Relaxed structures: TaN

Biaxial strain was applied to TaN in the (0001) plane. Positive strain is tensile. The atoms and the rest of the lattice relaxed, so that the only stress is the imposed one.

TaN (P-62m), +1% biaxial strain in the (0001) plane, relaxed in PBEsol (Quantum ESPRESSO):
{"group": "P-62m", "cell": {"a": 5.229, "c": 2.88}, "sites": [["N", "3f", 0, 0.3919, 0], ["Ta", "1a", 0, 0, 0], ["Ta", "2d", "1/3", "2/3", 0.5]]}

TaN (P-62m), +2% biaxial strain in the (0001) plane, relaxed in PBEsol (Quantum ESPRESSO):
{"group": "P-62m", "cell": {"a": 5.28, "c": 2.868}, "sites": [["N", "3f", 0, 0.3908, 0], ["Ta", "1a", 0, 0, 0], ["Ta", "2d", "1/3", "2/3", 0.5]]}

TaN (P-62m), +3% biaxial strain in the (0001) plane, relaxed in PBEsol (Quantum ESPRESSO):
{"group": "P-62m", "cell": {"a": 5.332, "c": 2.857}, "sites": [["N", "3f", 0, 0.3897, 0], ["Ta", "1a", 0, 0, 0], ["Ta", "2d", "1/3", "2/3", 0.5]]}

TaN (P-62m), +3% biaxial strain in the (0001) plane, other dimensions held, relaxed in PBEsol (Quantum ESPRESSO):
{"group": "P-62m", "cell": {"a": 5.332, "c": 2.893}, "sites": [["N", "3f", 0, 0.3897, 0], ["Ta", "1a", 0, 0, 0], ["Ta", "2d", "1/3", "2/3", 0.5]]}
